Relaxed structures: MgCd2Se3

In MgCd2Se3, every Cd atom was replaced by Zn or Hg. Each began in the structure of MgCd2Se3, and the atoms and the lattice relaxed within its symmetry.

MgCd2Se3 (P63mc), relaxed in r2SCAN (our DFT code):
{"group": "P6_3mc", "cell": {"a": 4.301, "c": 20.982}, "sites": [["Cd", "2b", "1/3", "2/3", 0.3356], ["Cd", "2b", "1/3", "2/3", 0.6654], ["Mg", "2b", "1/3", "2/3", 0.9987], ["Se", "2b", "1/3", "2/3", 0.1217], ["Se", "2b", "1/3", "2/3", 0.4624], ["Se", "2b", "1/3", "2/3", 0.792]]}

MgCd2Se3 (P63mc), relaxed in PBEsol (our DFT code):
{"group": "P6_3mc", "cell": {"a": 4.277, "c": 20.822}, "sites": [["Cd", "2b", "1/3", "2/3", 0.3352], ["Cd", "2b", "1/3", "2/3", 0.6656], ["Mg", "2b", "1/3", "2/3", 0.9986], ["Se", "2b", "1/3", "2/3", 0.1225], ["Se", "2b", "1/3", "2/3", 0.4618], ["Se", "2b", "1/3", "2/3", 0.7922]]}

MgCd2Se3 (P63mc), relaxed in rSCAN (VASP):
{"group": "P6_3mc", "cell": {"a": 4.299, "c": 20.981}, "sites": [["Cd", "2b", "1/3", "2/3", 0.3358], ["Cd", "2b", "1/3", "2/3", 0.6653], ["Mg", "2b", "1/3", "2/3", 0.9987], ["Se", "2b", "1/3", "2/3", 0.1214], ["Se", "2b", "1/3", "2/3", 0.4627], ["Se", "2b", "1/3", "2/3", 0.792]]}

MgCd2Se3 (P63mc), relaxed in OFR2 (VASP):
{"group": "P6_3mc", "cell": {"a": 4.27, "c": 20.837}, "sites": [["Cd", "2b", "1/3", "2/3", 0.3358], ["Cd", "2b", "1/3", "2/3", 0.6653], ["Mg", "2b", "1/3", "2/3", 0.9986], ["Se", "2b", "1/3", "2/3", 0.1215], ["Se", "2b", "1/3", "2/3", 0.4626], ["Se", "2b", "1/3", "2/3", 0.792]]}

MgZn2Se3 (P63mc), relaxed in PBEsol (our DFT code):
{"group": "P6_3mc", "cell": {"a": 4.044, "c": 19.991}, "sites": [["Mg", "2b", "1/3", "2/3", 0.0005], ["Se", "2b", "1/3", "2/3", 0.1296], ["Se", "2b", "1/3", "2/3", 0.4531], ["Se", "2b", "1/3", "2/3", 0.7919], ["Zn", "2b", "1/3", "2/3", 0.3311], ["Zn", "2b", "1/3", "2/3", 0.6696]]}

MgZn2Se3 (P63mc), relaxed in rSCAN (VASP):
{"group": "P6_3mc", "cell": {"a": 4.06, "c": 20.03}, "sites": [["Mg", "2b", "1/3", "2/3", 0.0002], ["Se", "2b", "1/3", "2/3", 0.1289], ["Se", "2b", "1/3", "2/3", 0.454], ["Se", "2b", "1/3", "2/3", 0.792], ["Zn", "2b", "1/3", "2/3", 0.3313], ["Zn", "2b", "1/3", "2/3", 0.6695]]}

MgZn2Se3 (P63mc), relaxed in OFR2 (VASP):
{"group": "P6_3mc", "cell": {"a": 4.034, "c": 19.924}, "sites": [["Mg", "2b", "1/3", "2/3", 0.0004], ["Se", "2b", "1/3", "2/3", 0.1291], ["Se", "2b", "1/3", "2/3", 0.4538], ["Se", "2b", "1/3", "2/3", 0.7919], ["Zn", "2b", "1/3", "2/3", 0.3313], ["Zn", "2b", "1/3", "2/3", 0.6694]]}

MgHg2Se3 (P63mc), relaxed in PBEsol (our DFT code):
{"group": "P6_3mc", "cell": {"a": 4.305, "c": 20.924}, "sites": [["Hg", "2b", "1/3", "2/3", 0.3359], ["Hg", "2b", "1/3", "2/3", 0.665], ["Mg", "2b", "1/3", "2/3", 0.9979], ["Se", "2b", "1/3", "2/3", 0.1219], ["Se", "2b", "1/3", "2/3", 0.4631], ["Se", "2b", "1/3", "2/3", 0.792]]}

MgHg2Se3 (P63mc), relaxed in rSCAN (VASP):
{"group": "P6_3mc", "cell": {"a": 4.327, "c": 21.122}, "sites": [["Hg", "2b", "1/3", "2/3", 0.3367], ["Hg", "2b", "1/3", "2/3", 0.665], ["Mg", "2b", "1/3", "2/3", 0.9979], ["Se", "2b", "1/3", "2/3", 0.1204], ["Se", "2b", "1/3", "2/3", 0.464], ["Se", "2b", "1/3", "2/3", 0.7919]]}

MgHg2Se3 (P63mc), relaxed in OFR2 (VASP):
{"group": "P6_3mc", "cell": {"a": 4.301, "c": 20.976}, "sites": [["Hg", "2b", "1/3", "2/3", 0.3367], ["Hg", "2b", "1/3", "2/3", 0.6649], ["Mg", "2b", "1/3", "2/3", 0.9979], ["Se", "2b", "1/3", "2/3", 0.1205], ["Se", "2b", "1/3", "2/3", 0.464], ["Se", "2b", "1/3", "2/3", 0.7918]]}

MgHg2Se3 (P63mc), held on the lattice of MgCd2Se3, relaxed in r2SCAN (our DFT code):
{"group": "P6_3mc", "cell": {"a": 4.301, "c": 20.983}, "sites": [["Hg", "2b", "1/3", "2/3", 0.3366], ["Hg", "2b", "1/3", "2/3", 0.6651], ["Mg", "2b", "1/3", "2/3", 0.9979], ["Se", "2b", "1/3", "2/3", 0.1207], ["Se", "2b", "1/3", "2/3", 0.4638], ["Se", "2b", "1/3", "2/3", 0.7919]]}

MgHg2Se3 (P63mc), held on the lattice of MgCd2Se3, relaxed in PBEsol (our DFT code):
{"group": "P6_3mc", "cell": {"a": 4.277, "c": 20.822}, "sites": [["Hg", "2b", "1/3", "2/3", 0.3362], ["Hg", "2b", "1/3", "2/3", 0.6651], ["Mg", "2b", "1/3", "2/3", 0.9979], ["Se", "2b", "1/3", "2/3", 0.1216], ["Se", "2b", "1/3", "2/3", 0.4632], ["Se", "2b", "1/3", "2/3", 0.7919]]}

MgHg2Se3 (P63mc), held on the lattice of MgCd2Se3, relaxed in rSCAN (VASP):
{"group": "P6_3mc", "cell": {"a": 4.299, "c": 20.982}, "sites": [["Hg", "2b", "1/3", "2/3", 0.3369], ["Hg", "2b", "1/3", "2/3", 0.665], ["Mg", "2b", "1/3", "2/3", 0.9978], ["Se", "2b", "1/3", "2/3", 0.1202], ["Se", "2b", "1/3", "2/3", 0.4642], ["Se", "2b", "1/3", "2/3", 0.7918]]}

MgHg2Se3 (P63mc), held on the lattice of MgCd2Se3, relaxed in OFR2 (VASP):
{"group": "P6_3mc", "cell": {"a": 4.27, "c": 20.835}, "sites": [["Hg", "2b", "1/3", "2/3", 0.337], ["Hg", "2b", "1/3", "2/3", 0.665], ["Mg", "2b", "1/3", "2/3", 0.9976], ["Se", "2b", "1/3", "2/3", 0.1202], ["Se", "2b", "1/3", "2/3", 0.4643], ["Se", "2b", "1/3", "2/3", 0.7918]]}
